Crystal record: Sr2CuBi (Fm-3m)

Sr2CuBi was modelled from Sr2AuBi (Fm-3m) by replacing Au by Cu.

VASP relaxed the cell in HSE06, with PBE PAW potentials (Cu, Sr_sv, Bi_d), a 500 eV cutoff, Gaussian smearing of 0.02 eV, 25% exact exchange screened at 0.2 1/Å, and energies, forces and stresses corrected to twice the k-points along each axis by r2SCAN's change. That geometry also served for rMGGAC (VASP). A copy was also relaxed with the machine-learned potential PET-MAD-S 1.6+D3(BJ) and PBEsol (VASP).

Computing times, on virtual CPUs of a shared AMD EPYC server
Method | k-points | One run
HSE06 (VASP) | 3×3×3 | 5.3 min on 2 CPUs
PBEsol (VASP) | 6×6×6 | 39 s on 1 CPU
r2SCAN (VASP) | 6×6×6 | 3.9 min on 1 CPU
rMGGAC (VASP) | 6×6×6 | 23 min on 2 CPUs
mBJ (VASP) | 6×6×6 | 8.4 min on 1 CPU
PET-MAD-S 1.6+D3(BJ) | n/a | under 1 s on 1 CPU
One run is the wall time to compute the 4-atom cell from scratch, at fixed geometry with those k-points, plus any analysis of its bands, orbitals and charges, which differs between methods. Semilocal runs correct the energies, forces and stresses of HSE06 (VASP) for a coarse k-mesh, and a single run's time leaves them out.

Spin-orbit coupling is left out of the properties listed below, though the crystal holds Bi. rMGGAC is the meta-GGA MGGAC with a revised correlation, which also depends on the kinetic energy density. The HSE06 k-mesh is coarse, which can put its gap about 0.05 eV off. A review of the runs doubts the band gap from rMGGAC (VASP), as the run may have ended in a false, metastable or unconverged electronic or spin state.

Cubic, Fm-3m (No. 225), with a = 7.984 Å
Sr 8c (1/4, 1/4, 1/4)
Cu 4a (0, 0, 0)
Bi 4b (0, 0, 1/2)

Property | Method and value
Band gap (eV) | HSE06 gives 0.25, rMGGAC gives 0.37, PBEsol gives 0.07
Formation energy (eV/atom) | HSE06 gives −0.570, PET-MAD-S 1.6+D3(BJ) gives −0.534, PBEsol gives −0.459
Volume per atom (Å³) | HSE06 gives 31.81, PET-MAD-S 1.6+D3(BJ) gives 30.59, PBEsol gives 30.02
Bulk modulus (GPa) | PET-MAD-S 1.6+D3(BJ) gives 32

The HSE06 gap is so narrow that the bands may be crossed or inverted.

At 0 K, PET-MAD-S 1.6+D3(BJ) finds no imaginary vibration in a supercell of 32 atoms.